Relaxed structures: Nb3Mo3CoAl

In Nb3Mo3CoAl, one Co atom in 4 was replaced by Fe, Pd or Au. All runs used one cell of 32 atoms, in which the atoms and the lattice relaxed.

Fe substituting for Co in Nb3Mo3CoAl (R3), 1 in 4, spin-polarized, relaxed in r2SCAN:
{"group": "R3", "cell": {"a": 14.206, "c": 8.695}, "sites": [["Al", "3a", 0, 0, 0.2479], ["Al", "9b", 0.1667, 0.8333, 0.5814], ["Co", "9b", 0.0001, 0.5001, 0.7497], ["Fe", "3a", 0, 0, 0.7505], ["Mo", "9b", 0.043, 0.3344, 0.333], ["Mo", "9b", 0.0432, 0.8345, 0.3328], ["Mo", "9b", 0.1251, 0.1244, 0.9999], ["Mo", "9b", 0.1656, 0.7087, 0.3327], ["Nb", "9b", 0.0406, 0.705, 0.834], ["Nb", "9b", 0.0415, 0.2068, 0.8354], ["Nb", "9b", 0.1283, 0.0022, 0.5005], ["Nb", "9b", 0.1648, 0.4591, 0.8346]]}

Fe substituting for Co in Nb3Mo3CoAl (R3), 1 in 4, spin-polarized, relaxed in PBEsol:
{"group": "R3", "cell": {"a": 14.08, "c": 8.619}, "sites": [["Al", "3a", 0, 0, 0.2477], ["Al", "9b", 0.1667, 0.8333, 0.5813], ["Co", "9b", 0.0002, 0.5002, 0.7501], ["Fe", "3a", 0, 0, 0.7493], ["Mo", "9b", 0.0432, 0.8346, 0.333], ["Mo", "9b", 0.0439, 0.3348, 0.3322], ["Mo", "9b", 0.1243, 0.1232, 0.9987], ["Mo", "9b", 0.1661, 0.7085, 0.3333], ["Nb", "9b", 0.041, 0.7048, 0.8343], ["Nb", "9b", 0.0418, 0.2061, 0.8354], ["Nb", "9b", 0.1281, 0.0028, 0.5013], ["Nb", "9b", 0.1641, 0.4588, 0.8348]]}

Pd substituting for Co in Nb3Mo3CoAl (R3), 1 in 4, spin-polarized, relaxed in r2SCAN:
{"group": "R3", "cell": {"a": 14.235, "c": 8.712}, "sites": [["Al", "3a", 0, 0, 0.2484], ["Al", "9b", 0.0001, 0.5001, 0.248], ["Co", "9b", 0.0003, 0.5001, 0.7489], ["Mo", "9b", 0, 0.8731, 0.0042], ["Mo", "9b", 0.0424, 0.3346, 0.334], ["Mo", "9b", 0.0434, 0.8349, 0.3335], ["Mo", "9b", 0.1626, 0.7108, 0.3285], ["Nb", "9b", 0.041, 0.7062, 0.8344], ["Nb", "9b", 0.0412, 0.2069, 0.8358], ["Nb", "9b", 0.1306, 0.0034, 0.4988], ["Nb", "9b", 0.1647, 0.459, 0.8339], ["Pd", "3a", 0, 0, 0.7515]]}

Pd substituting for Co in Nb3Mo3CoAl (R3), 1 in 4, spin-polarized, relaxed in PBEsol:
{"group": "R3", "cell": {"a": 14.123, "c": 8.637}, "sites": [["Al", "3a", 0, 0, 0.2483], ["Al", "9b", 0.0001, 0.5001, 0.248], ["Co", "9b", 0.0002, 0.4999, 0.7492], ["Mo", "9b", 0.0425, 0.3344, 0.3335], ["Mo", "9b", 0.0438, 0.8349, 0.3325], ["Mo", "9b", 0.127, 0.1268, 0.0042], ["Mo", "9b", 0.1625, 0.7109, 0.3282], ["Nb", "9b", 0.0414, 0.207, 0.8361], ["Nb", "9b", 0.0415, 0.7063, 0.8355], ["Nb", "9b", 0.131, 0.0037, 0.4984], ["Nb", "9b", 0.1641, 0.4587, 0.8344], ["Pd", "3a", 0, 0, 0.7515]]}

Au substituting for Co in Nb3Mo3CoAl (R3), 1 in 4, spin-polarized, relaxed in r2SCAN:
{"group": "R3", "cell": {"a": 14.256, "c": 8.72}, "sites": [["Al", "3a", 0, 0, 0.2484], ["Al", "9b", 0.0002, 0.5003, 0.2482], ["Au", "3a", 0, 0, 0.7515], ["Co", "9b", 0.0003, 0.5001, 0.7491], ["Mo", "9b", 0.0002, 0.8724, 0.0053], ["Mo", "9b", 0.0421, 0.3344, 0.3341], ["Mo", "9b", 0.0437, 0.8349, 0.3327], ["Mo", "9b", 0.1622, 0.7111, 0.3283], ["Nb", "9b", 0.0409, 0.7059, 0.8343], ["Nb", "9b", 0.0416, 0.2087, 0.8368], ["Nb", "9b", 0.1314, 0.0034, 0.4972], ["Nb", "9b", 0.1649, 0.4589, 0.8341]]}

Au substituting for Co in Nb3Mo3CoAl (R3), 1 in 4, spin-polarized, relaxed in PBEsol:
{"group": "R3", "cell": {"a": 14.143, "c": 8.646}, "sites": [["Al", "3a", 0, 0, 0.2483], ["Al", "9b", 0.0002, 0.5003, 0.2481], ["Au", "3a", 0, 0, 0.7511], ["Co", "9b", 0.0001, 0.4999, 0.7495], ["Mo", "9b", 0, 0.8724, 0.0054], ["Mo", "9b", 0.0423, 0.3342, 0.3335], ["Mo", "9b", 0.044, 0.8348, 0.3318], ["Mo", "9b", 0.1621, 0.7111, 0.328], ["Nb", "9b", 0.0413, 0.706, 0.8354], ["Nb", "9b", 0.0419, 0.209, 0.8373], ["Nb", "9b", 0.132, 0.0037, 0.4968], ["Nb", "9b", 0.1643, 0.4588, 0.8344]]}
